Relaxed structures: CuO

The amount of N in CuO was varied, by putting it in place of one O atom in cells of 32, 16 and 8 atoms. In each cell the atoms and the lattice relaxed.

CuO (P42/mmc), relaxed in LDA (VASP):
{"group": "P4_2/mmc", "cell": {"a": 2.86, "c": 5.057}, "sites": [["Cu", "2c", 0, 0.5, 0], ["O", "2f", 0.5, 0.5, 0.25]]}

N substituting for O in CuO (P42/mmc), 6.25% N, relaxed in LDA (VASP):
{"group": "I-42m", "cell": {"a": 8.079, "c": 10.1}, "sites": [["Cu", "8i", 0.1237, 0.1237, 0.8786], ["Cu", "8i", 0.1252, 0.1252, 0.3746], ["Cu", "16j", 0.1245, 0.3745, 0.6255], ["N", "2a", 0, 0, 0], ["O", "2b", 0, 0, 0.5], ["O", "4c", 0, 0.5, 0], ["O", "4d", 0, 0.5, 0.25], ["O", "4e", 0, 0, 0.2481], ["O", "8i", 0.2487, 0.2487, 0.7508], ["O", "8i", 0.2497, 0.2497, 0.5005]]}

N substituting for O in CuO (P42/mmc), 12.5% N, relaxed in LDA (VASP):
{"group": "I-4m2", "cell": {"a": 5.709, "c": 10.082}, "sites": [["Cu", "8i", 0, 0.2505, 0.3753], ["Cu", "8i", 0, 0.2518, 0.8725], ["N", "2d", 0, 0.5, 0.75], ["O", "2a", 0, 0, 0], ["O", "2b", 0, 0, 0.5], ["O", "2c", 0, 0.5, 0.25], ["O", "4e", 0, 0, 0.25], ["O", "4f", 0, 0.5, 0.5013]]}

N substituting for O in CuO (P42/mmc), 25% N, relaxed in LDA (VASP):
{"group": "I-42m", "cell": {"a": 4.033, "c": 10.045}, "sites": [["Cu", "8i", 0.2464, 0.2464, 0.8771], ["N", "2a", 0, 0, 0], ["O", "2b", 0, 0, 0.5], ["O", "4e", 0, 0, 0.2506]]}
